Computed properties of Ni4CuAuAl10 (C2)

This crystal was modelled from Ni2AgAl5 (P2; itself made from Al by substitution) by replacing Ag by Cu, then replacing 50% of the Cu by Au in an ordered pattern.

The geometry is from r2SCAN (VASP, 500 eV cutoff) under symmetry constraints. Values from the machine-learned potential PET-OMat-S follow a separate relaxation.

Computing times, on virtual CPUs of a shared Intel Xeon server
Method | k-points | One run
r2SCAN (VASP) | 8×6×6 | not given
r2SCAN (GPAW) | 8×6×6 | 11 min on 8 CPUs
OFR2 (VASP) | 8×6×6 | not given
PET-OMat-S | n/a | under 1 s on 1 CPU
One run is the wall time to compute the 16-atom cell from scratch, at fixed geometry with those k-points, plus any analysis of its bands, orbitals and charges, which differs between methods.

The properties listed below are for a state with no moment on Ni. The density of states is a broadened average over interpolated bands, and can be 20% or more from the value at the Fermi level itself. The k-mesh alone can make changes of about 3% in the density of states, so its trend here is hardly resolved.

Formation energy (eV/atom): r2SCAN gives −0.304, PET-OMat-S gives −0.305
Volume per atom (Å³): r2SCAN gives 13.54, PET-OMat-S gives 13.89
Bulk modulus (GPa): PET-OMat-S gives 122
Density of states within 0.4 eV of E_F (states/eV per atom): r2SCAN gives 0.29

It has no band gap in r2SCAN. The force field EAM disagrees on the volume per atom, giving 15.16 Å³.

At 0 K, PET-OMat-S finds no imaginary vibration in a supercell of 32 atoms.

The crystal is monoclinic (C2). Its primitive cell in extended XYZ format, in Å:
16
Lattice="3.2585 0 4.5265 -1.416 5.2411 4.3744 -1.416 -5.2411 4.3744" pbc="T T T"
Al -1.389 -2.815 4.325
Al 1.815 2.426 8.95
Al -2.124 -1.218 6.562
Al -0.708 -1.236 2.187
Al 0.921 -1.213 4.45
Al -0.495 -1.215 8.825
Al 0.264 -5.153 6.656
Al 0.163 0.088 6.62
Al 0.264 -2.608 6.636
Al 0.162 2.633 6.64
Ni 1.837 5.057 8.837
Ni -1.411 -0.184 4.438
Ni -0.495 1.368 8.825
Ni 0.921 1.398 4.45
Au -0.708 1.343 2.187
Cu -2.124 1.328 6.562